Relaxed structures: YCo3Ga2

One point defect at a time was put into YCo3Ga2: Y vacancy (18-fold site); Ga interstitial. The perfect cell has 36 atoms. Its lattice was held, and the atoms relaxed.

YCo3Ga2 (P6/mmm), spin-polarized, relaxed in PBEsol:
{"group": "P6/mmm", "cell": {"a": 8.846, "c": 3.777}, "sites": [["Co", "3f", 0, 0.5, 0], ["Co", "6l", 0.1828, 0.3656, 0], ["Ga", "6k", 0, 0.3163, 0.5], ["Y", "1a", 0, 0, 0], ["Y", "2d", "1/3", "2/3", 0.5]]}

A neutral Y vacancy (18-fold site) in YCo3Ga2 (P6/mmm), 36-atom cell, spin-polarized, relaxed in PBEsol:
{"group": "P-6m2", "cell": {"a": 8.846, "c": 7.555}, "sites": [["Co", "6n", 0.0048, 0.5024, 0.2592], ["Co", "6n", 0.1818, 0.3636, 0.241], ["Co", "6n", 0.3685, 0.1843, 0.254], ["Ga", "6l", 0.3401, 0.0151, 0], ["Ga", "6m", 0.0036, 0.3126, 0.5], ["Y", "1c", "1/3", "2/3", 0], ["Y", "1d", "1/3", "2/3", 0.5], ["Y", "1f", "2/3", "1/3", 0.5], ["Y", "2g", 0, 0, 0.2457]]}

A neutral Y vacancy (18-fold site) in YCo3Ga2 (P6/mmm), 36-atom cell, spin-polarized, relaxed in r2SCAN (doubtful):
{"group": "P-6m2", "cell": {"a": 8.776, "c": 7.997}, "sites": [["Co", "6n", 0.0035, 0.5018, 0.2532], ["Co", "6n", 0.1861, 0.3723, 0.2473], ["Co", "6n", 0.3752, 0.1876, 0.253], ["Ga", "6l", 0.3295, 0.0125, 0], ["Ga", "6m", 0.3066, 0.0001, 0.5], ["Y", "1c", "1/3", "2/3", 0], ["Y", "1d", "1/3", "2/3", 0.5], ["Y", "1f", "2/3", "1/3", 0.5], ["Y", "2g", 0, 0, 0.2443]]}

A neutral Ga interstitial in YCo3Ga2 (P6/mmm), 36-atom cell, spin-polarized, relaxed in PBEsol:
{"group": "P6/mmm", "cell": {"a": 8.846, "c": 7.555}, "sites": [["Co", "3f", 0, 0.5, 0], ["Co", "3g", 0, 0.5, 0.5], ["Co", "6l", 0.1739, 0.3478, 0], ["Co", "6m", 0.1629, 0.3257, 0.5], ["Ga", "1b", 0, 0, 0.5], ["Ga", "12n", 0, 0.3323, 0.2502], ["Y", "2e", 0, 0, 0.1705], ["Y", "4h", "1/3", "2/3", 0.2578]]}

A neutral Ga interstitial in YCo3Ga2 (P6/mmm), 36-atom cell, spin-polarized, relaxed in r2SCAN (doubtful):
{"group": "P6/mmm", "cell": {"a": 8.776, "c": 7.997}, "sites": [["Co", "3f", 0, 0.5, 0], ["Co", "3g", 0, 0.5, 0.5], ["Co", "6l", 0.1749, 0.3499, 0], ["Co", "6m", 0.1669, 0.3338, 0.5], ["Ga", "1b", 0, 0, 0.5], ["Ga", "12n", 0, 0.3299, 0.2488], ["Y", "2e", 0, 0, 0.1726], ["Y", "4h", "1/3", "2/3", 0.2522]]}
